Relaxed structures: LiH

Films of LiH with (110) faces were cut to different thicknesses. Each has the bulk's composition, and bare surfaces. The in-plane lattice was held at the bulk's, and all atoms relaxed.

The (110) surface of LiH (Fm-3m), 5.6 Å film, relaxed in PBEsol (GPAW) (doubtful):
8
Lattice="4.0008 0 0 0 2.829 0 0 0 17.2226" pbc="T T F"
H 0 1.414 6.519
Li 2 1.414 6.631
Li 0 0 7.799
H 2 0 7.875
H 0 1.414 9.347
Li 2 1.414 9.424
Li 0 0 10.591
H 2 0 10.704

The (110) surface of LiH (Fm-3m), 9.9 Å film, relaxed in PBEsol (GPAW) (doubtful):
14
Lattice="4.0008 0 0 0 2.829 0 0 0 21.4452" pbc="T T F"
H 0 1.414 6.494
Li 2 1.414 6.593
Li 0 0 7.807
H 2 0 7.857
H 0 1.414 9.305
Li 2 1.414 9.324
Li 0 0 10.723
H 2 0 10.723
H 0 1.414 12.14
Li 2 1.414 12.122
Li 0 0 13.638
H 2 0 13.588
Li 2 1.414 14.852
H 0 1.414 14.951

The (110) surface of LiH (Fm-3m), 14.1 Å film, relaxed in PBEsol (GPAW) (doubtful):
20
Lattice="4.0008 0 0 0 2.829 0 0 0 25.6678" pbc="T T F"
H 0 1.414 6.479
Li 2 1.414 6.578
Li 0 0 7.79
H 2 0 7.841
H 0 1.414 9.289
Li 2 1.414 9.312
Li 0 0 10.692
H 2 0 10.701
H 0 1.414 12.126
Li 2 1.414 12.131
Li 0 0 13.537
H 2 0 13.542
H 0 1.414 14.966
Li 2 1.414 14.976
Li 0 0 16.356
H 2 0 16.379
H 0 1.414 17.827
Li 2 1.414 17.878
Li 0 0 19.09
H 2 0 19.189

The (110) surface of LiH (Fm-3m), 18.3 Å film, relaxed in PBEsol (GPAW) (doubtful):
26
Lattice="4.0008 0 0 0 2.829 0 0 0 29.8904" pbc="T T F"
H 0 1.414 6.47
Li 2 1.414 6.568
Li 0 0 7.781
H 2 0 7.832
H 0 1.414 9.279
Li 2 1.414 9.302
Li 0 0 10.682
H 2 0 10.691
H 0 1.414 12.112
Li 2 1.414 12.116
Li 0 0 13.527
H 2 0 13.528
H 0 1.414 14.945
Li 2 1.414 14.945
Li 0 0 16.364
H 2 0 16.362
H 0 1.414 17.779
Li 2 1.414 17.775
Li 0 0 19.209
H 2 0 19.199
H 0 1.414 20.611
Li 2 1.414 20.588
Li 0 0 22.109
H 2 0 22.059
Li 2 1.414 23.322
H 0 1.414 23.42
